Relaxed structures: GaB2N2As

Films of GaB2N2As with (010) faces were cut to different thicknesses. Each has the bulk's composition, and bare surfaces. Indices refer to the conventional cell of the ordered crystal (Cm). The in-plane lattice was held at the bulk's, and all atoms relaxed.

The (010) surface of GaB2N2As (Cm), 4.5 Å film, relaxed in LDA (VASP):
18
Lattice="8.8945 -0.0004 0 -0.1576 4.3841 0 0 0 16.0198" pbc="T T F"
As 8.599 0.9 6.097
N 5.828 1.525 6.577
Ga 1.595 2.199 6.603
N 3.157 1.082 6.709
B 4.416 1.802 6.753
B 7.098 2.109 6.846
Ga 6.223 0.17 8.01
B 2.801 0.256 8.01
N 7.445 3.134 8.01
As 4.177 3.358 8.01
N 1.353 3.665 8.01
B -0.109 4.159 8.01
B 7.098 2.109 9.174
N 3.157 1.082 9.311
B 4.416 1.802 9.267
N 5.828 1.525 9.443
Ga 1.595 2.199 9.417
As 8.599 0.9 9.923

The (010) surface of GaB2N2As (Cm), 6.0 Å film, relaxed in LDA (VASP) (doubtful: the cells may differ in a second way, such as a distortion that only some of them made, so their differences needn't come from the stated change):
24
Lattice="8.8945 -0.0004 0 -0.1576 4.3841 0 0 0 17.5298" pbc="T T F"
As 8.555 1.127 5.148
Ga 1.551 2.019 6.155
B 7.135 2.117 6.337
N 3.212 1.175 6.504
N 5.818 1.508 6.518
B -0.08 4.081 6.528
B 4.455 1.873 6.86
N 7.58 3.345 6.852
N 1.296 3.719 6.887
B 2.618 4.321 7.021
Ga 6.019 4.263 7.378
As 4.026 3.331 8.211
As 8.552 1.139 9.319
Ga 1.651 2.071 10.152
B 7.144 2.129 10.509
N 5.822 1.526 10.643
N 3.212 1.153 10.677
B -0.071 4.065 10.67
B 4.446 1.889 11.001
N 7.58 3.367 11.026
N 1.292 3.7 11.012
B 2.609 4.309 11.193
Ga 5.92 4.211 11.375
As 4.029 3.32 12.382

The (010) surface of GaB2N2As (Cm), 7.5 Å film, relaxed in LDA (VASP):
30
Lattice="8.8945 -0.0004 0 -0.1576 4.3841 0 0 0 19.0397" pbc="T T F"
As 8.539 0.92 6.055
N 5.807 1.528 6.681
Ga 1.559 2.108 6.68
B 4.396 1.773 6.845
N 3.132 1.059 6.883
B 7.087 2.101 6.969
B -0.133 4.113 7.906
Ga 6.222 0.165 8.018
As 4.191 3.309 8.018
N 1.346 3.622 7.955
B 2.787 0.187 8.085
N 7.459 3.133 8.079
N 3.051 1.012 9.52
As 8.754 0.971 9.52
N 5.927 1.415 9.52
B 4.423 1.881 9.52
B 7.202 2.325 9.52
Ga 1.636 2.444 9.52
B 2.787 0.187 10.955
Ga 6.222 0.165 11.022
N 7.459 3.133 10.96
As 4.191 3.309 11.022
N 1.346 3.622 11.084
B -0.133 4.113 11.134
B 7.087 2.101 12.071
N 3.132 1.059 12.156
B 4.396 1.773 12.194
N 5.807 1.528 12.359
Ga 1.559 2.108 12.359
As 8.539 0.92 12.985

The (010) surface of GaB2N2As (Cm), 9.1 Å film, relaxed in LDA (VASP) (doubtful: the cells may differ in a second way, such as a distortion that only some of them made, so their differences needn't come from the stated change):
36
Lattice="8.8945 -0.0004 0 -0.1576 4.3841 0 0 0 20.5496" pbc="T T F"
As 8.105 1.165 5.263
Ga 1.266 2.08 5.821
N 2.959 1.23 6.209
B 6.849 2.277 6.513
N 5.576 1.55 6.63
N 1.064 3.738 6.619
B 2.492 0.002 6.721
B 4.193 1.884 6.652
B 8.548 4.218 6.774
N 7.305 3.447 7.176
Ga 6.019 0.147 7.888
As 3.723 3.432 7.873
As 0.323 0.925 8.873
Ga 2.356 2.097 9.381
N 6.272 1.25 9.678
B 7.605 1.963 9.7
N 3.66 0.947 10.215
B 0.435 3.815 10.245
B 4.961 1.622 10.304
N 8.028 3.139 10.335
B 3.079 4.155 10.85
N 1.746 3.442 10.871
Ga 6.725 4.289 11.169
As 4.692 3.117 11.676
As 8.249 1.24 12.677
Ga 1.493 2.339 12.661
N 2.937 1.255 13.374
B 4.18 2.026 13.775
B 6.86 2.194 13.829
N 5.59 1.546 13.93
N 1.05 3.742 13.92
B 8.562 4.076 13.898
B 2.48 0.085 14.036
N 7.327 3.422 14.341
Ga 5.634 4.272 14.729
As 3.579 3.357 15.287
